Relaxed structures: Lu2CCl2

Hydrostatic pressure was applied to Lu2CCl2. The atoms and the lattice relaxed at each pressure.

Lu2CCl2 (R-3m), relaxed in r2SCAN+D3(BJ) (our DFT code):
{"group": "R-3m", "cell": {"a": 3.579, "c": 27.125}, "sites": [["C", "3a", 0, 0, 0], ["Cl", "6c", 0, 0, 0.2224], ["Lu", "6c", 0, 0, 0.3809]]}

Lu2CCl2 (R-3m), relaxed in rVV10 (our DFT code):
{"group": "R-3m", "cell": {"a": 3.616, "c": 27.091}, "sites": [["C", "3a", 0, 0, 0], ["Cl", "6c", 0, 0, 0.221], ["Lu", "6c", 0, 0, 0.3813]]}

Lu2CCl2 (R-3m), relaxed in LDA (VASP):
{"group": "R-3m", "cell": {"a": 3.524, "c": 26.53}, "sites": [["C", "3a", 0, 0, 0], ["Cl", "6c", 0, 0, 0.2211], ["Lu", "6c", 0, 0, 0.3816]]}

Lu2CCl2 (R-3m), relaxed in HSE06+D3(BJ) (our DFT code):
{"group": "R-3m", "cell": {"a": 3.571, "c": 26.71}, "sites": [["C", "3a", 0, 0, 0], ["Cl", "6c", 0, 0, 0.2208], ["Lu", "6c", 0, 0, 0.3816]]}

Lu2CCl2 (R-3m), at 1.5 GPa, relaxed in r2SCAN+D3(BJ) (our DFT code):
{"group": "R-3m", "cell": {"a": 3.559, "c": 26.507}, "sites": [["C", "3a", 0, 0, 0], ["Cl", "6c", 0, 0, 0.2201], ["Lu", "6c", 0, 0, 0.3819]]}

Lu2CCl2 (R-3m), at 1.5 GPa, relaxed in rVV10 (our DFT code):
{"group": "R-3m", "cell": {"a": 3.596, "c": 26.545}, "sites": [["C", "3a", 0, 0, 0], ["Cl", "6c", 0, 0, 0.219], ["Lu", "6c", 0, 0, 0.3822]]}

Lu2CCl2 (R-3m), at 1.5 GPa, relaxed in HSE06+D3(BJ) (our DFT code):
{"group": "R-3m", "cell": {"a": 3.552, "c": 26.21}, "sites": [["C", "3a", 0, 0, 0], ["Cl", "6c", 0, 0, 0.2189], ["Lu", "6c", 0, 0, 0.3824]]}

Lu2CCl2 (R-3m), at 3 GPa, relaxed in r2SCAN+D3(BJ) (our DFT code):
{"group": "R-3m", "cell": {"a": 3.542, "c": 26.12}, "sites": [["C", "3a", 0, 0, 0], ["Cl", "6c", 0, 0, 0.2187], ["Lu", "6c", 0, 0, 0.3825]]}

Lu2CCl2 (R-3m), at 3 GPa, relaxed in rVV10 (our DFT code):
{"group": "R-3m", "cell": {"a": 3.577, "c": 26.184}, "sites": [["C", "3a", 0, 0, 0], ["Cl", "6c", 0, 0, 0.2177], ["Lu", "6c", 0, 0, 0.3828]]}

Lu2CCl2 (R-3m), at 3 GPa, relaxed in HSE06+D3(BJ) (our DFT code):
{"group": "R-3m", "cell": {"a": 3.534, "c": 25.865}, "sites": [["C", "3a", 0, 0, 0], ["Cl", "6c", 0, 0, 0.2177], ["Lu", "6c", 0, 0, 0.383]]}

Lu2CCl2 (R-3m), at 3 GPa, relaxed in optB88-vdW (CP2K):
{"group": "R-3m", "cell": {"a": 3.549, "c": 26.206}, "sites": [["C", "3a", 0, 0, 0], ["Cl", "6c", 0, 0, 0.2185], ["Lu", "6c", 0, 0, 0.3824]]}

Lu2CCl2 (R-3m), at 4.5 GPa, relaxed in r2SCAN+D3(BJ) (our DFT code):
{"group": "R-3m", "cell": {"a": 3.525, "c": 25.829}, "sites": [["C", "3a", 0, 0, 0], ["Cl", "6c", 0, 0, 0.2177], ["Lu", "6c", 0, 0, 0.383]]}

Lu2CCl2 (R-3m), at 4.5 GPa, relaxed in rVV10 (our DFT code):
{"group": "R-3m", "cell": {"a": 3.56, "c": 25.908}, "sites": [["C", "3a", 0, 0, 0], ["Cl", "6c", 0, 0, 0.2168], ["Lu", "6c", 0, 0, 0.3832]]}

Lu2CCl2 (R-3m), at 4.5 GPa, relaxed in LDA (VASP):
{"group": "R-3m", "cell": {"a": 3.474, "c": 25.358}, "sites": [["C", "3a", 0, 0, 0], ["Cl", "6c", 0, 0, 0.2167], ["Lu", "6c", 0, 0, 0.3836]]}

Lu2CCl2 (R-3m), at 4.5 GPa, relaxed in HSE06+D3(BJ) (our DFT code):
{"group": "R-3m", "cell": {"a": 3.518, "c": 25.598}, "sites": [["C", "3a", 0, 0, 0], ["Cl", "6c", 0, 0, 0.2168], ["Lu", "6c", 0, 0, 0.3834]]}

Lu2CCl2 (R-3m), at 4.5 GPa, relaxed in optB88-vdW (CP2K):
{"group": "R-3m", "cell": {"a": 3.533, "c": 25.811}, "sites": [["C", "3a", 0, 0, 0], ["Cl", "6c", 0, 0, 0.2171], ["Lu", "6c", 0, 0, 0.3831]]}
